Relaxed structures: Cd2SeS

In Cd2SeS, a fraction x of the S atoms was replaced by Te. Every composition used one cell of 16 atoms with 4 of these sites, and the atoms and the lattice relaxed.

Cd2SeS (P3m1), relaxed in r2SCAN (VASP):
{"group": "P3m1", "cell": {"a": 4.252, "c": 6.936}, "sites": [["Cd", "1b", "1/3", "2/3", 0.51], ["Cd", "1c", "2/3", "1/3", 0.9889], ["S", "1c", "2/3", "1/3", 0.6213], ["Se", "1b", "1/3", "2/3", 0.1261]]}

Cd8TeSe4S3 (P3m1), relaxed in PBEsol (VASP):
{"group": "P3m1", "cell": {"a": 8.546, "c": 6.974}, "sites": [["Cd", "1a", 0, 0, 0.5026], ["Cd", "1b", "1/3", "2/3", 0.0314], ["Cd", "3d", 0.3314, 0.1657, 0.9836], ["Cd", "3d", 0.5107, 0.0214, 0.5036], ["S", "3d", 0.3296, 0.1648, 0.6202], ["Se", "1a", 0, 0, 0.1214], ["Se", "3d", 0.5047, 0.0095, 0.1256], ["Te", "1b", "1/3", "2/3", 0.6308]]}

Cd4TeSe2S (Pm), relaxed in r2SCAN (VASP):
{"group": "Pm", "cell": {"a": 7.127, "b": 4.37, "c": 7.571, "beta": 90.1}, "sites": [["Cd", "1a", 0.0195, 0, 0.668], ["Cd", "1a", 0.5027, 0, 0.3559], ["Cd", "1b", 0.5042, 0.5, 0.8117], ["Cd", "1b", 0.9754, 0.5, 0.1648], ["S", "1a", 0.3799, 0, 0.6711], ["Se", "1a", 0.8748, 0, 0.3421], ["Se", "1b", 0.8791, 0.5, 0.8241], ["Te", "1b", 0.3715, 0.5, 0.1623]]}

Cd8Te3Se4S (P3m1), relaxed in r2SCAN (VASP):
{"group": "P3m1", "cell": {"a": 8.859, "c": 7.231}, "sites": [["Cd", "1a", 0, 0, 0.0225], ["Cd", "1c", "2/3", "1/3", 0.5082], ["Cd", "3d", 0.0012, 0.5006, 0.9809], ["Cd", "3d", 0.1553, 0.3106, 0.5107], ["S", "1a", 0, 0, 0.3798], ["Se", "1c", "2/3", "1/3", 0.8746], ["Se", "3d", 0.1623, 0.3246, 0.8791], ["Te", "3d", 0.0051, 0.5026, 0.3724]]}

Cd8Te3Se4S (P3m1), relaxed in PBEsol (VASP):
{"group": "P3m1", "cell": {"a": 8.78, "c": 7.168}, "sites": [["Cd", "1a", 0, 0, 0.5075], ["Cd", "1b", "1/3", "2/3", 0.0226], ["Cd", "3d", 0.0229, 0.5115, 0.5106], ["Cd", "3d", 0.3345, 0.1673, 0.9812], ["S", "1b", "1/3", "2/3", 0.3797], ["Se", "1a", 0, 0, 0.8743], ["Se", "3d", 0.0087, 0.5043, 0.8792], ["Te", "3d", 0.3389, 0.1694, 0.3724]]}

Cd2TeSe (P3m1), relaxed in r2SCAN (VASP):
{"group": "P3m1", "cell": {"a": 4.488, "c": 7.344}, "sites": [["Cd", "1b", "1/3", "2/3", 0.0145], ["Cd", "1c", "2/3", "1/3", 0.4833], ["Se", "1c", "2/3", "1/3", 0.1212], ["Te", "1b", "1/3", "2/3", 0.6274]]}
